Crystal record: Sr3SiCl2 (Immm)

The starting structure is a calculated one, made by putting other elements into a structure from the Materials Project or the Crystallography Open Database and relaxing it with the learned potential PET-OMat.

Method
Our DFT code relaxed the cell in HSE06, with our DFT code's soft PAW datasets, plane waves to 420 eV, Gaussian smearing of 0.02 eV. That geometry also served for TM (VASP). A copy was also relaxed with r2SCAN (our DFT code) and the machine-learned potential PET-MAD-S 1.6.

Computing times, on virtual CPUs of a shared AMD EPYC server
Method | k-points | One run
HSE06 (our DFT code) | 5×5×7 | 38 s on 4 CPUs
HSE06 (VASP) | 3×3×4 | not given
r2SCAN (our DFT code) | 5×5×7 | 48 s on 1 CPU
TM (VASP) | 5×5×7 | not given
r2SCAN+D3(BJ) (our DFT code) | 5×5×7 | 29 s on 1 CPU
HISS (our DFT code) | 3×3×4 | 60 s on 1 CPU
PET-MAD-S 1.6 | n/a | under 1 s on 1 CPU
One run is the wall time to compute the 6-atom cell from scratch, at fixed geometry with those k-points, plus any analysis of its bands, orbitals and charges, which differs between methods. Semilocal runs correct the energies, forces and stresses of HSE06 (VASP) and HISS (our DFT code) for a coarse k-mesh, and a single run's time leaves them out.

TM is Tao and Mo's meta-GGA, which comes from an expansion of the density matrix. TM typically makes a semiconductor's gap 1.0 eV too narrow.

Structure
The crystal is orthorhombic (Immm). Its primitive cell in POSCAR format:
Sr3SiCl2
1.0
2.2882 -3.079 -6.7687
2.2882 -3.079 6.7687
-4.5765 0 0
Si Cl Sr
1 2 3
Direct
0.5 0.5 0.5
0.8253 0.1747 0.5
0.1747 0.8253 0.5
0 0 0
0.6488 0.3512 0
0.3512 0.6488 0

Sr has 4 Cl at 3.10 to 3.31 and 2 Si at 3.05 to 3.08 Å.

Stability
At 0 K, PBEsol in our DFT code finds no imaginary vibration at the zone centre.

Properties
Band gap (eV): HSE06 gives 0.62, r2SCAN gives 0.21, TM gives 0.04
Formation energy (eV/atom): HSE06 gives −1.503, r2SCAN gives −1.637, PET-MAD-S 1.6 gives −1.645
Volume per atom (Å³): HSE06 gives 31.79, r2SCAN gives 31.34, PET-MAD-S 1.6 gives 31.43
Bulk modulus (GPa): PET-MAD-S 1.6 gives 27
Shear modulus (GPa): PET-MAD-S 1.6 gives 17
Debye temperature from elasticity (K): PET-MAD-S 1.6 gives 241
Highest TO phonon at Γ (cm⁻¹): PET-MAD-S 1.6 gives 255

In HSE06 the gap is indirect; the valence edge is mainly Si p and Sr d.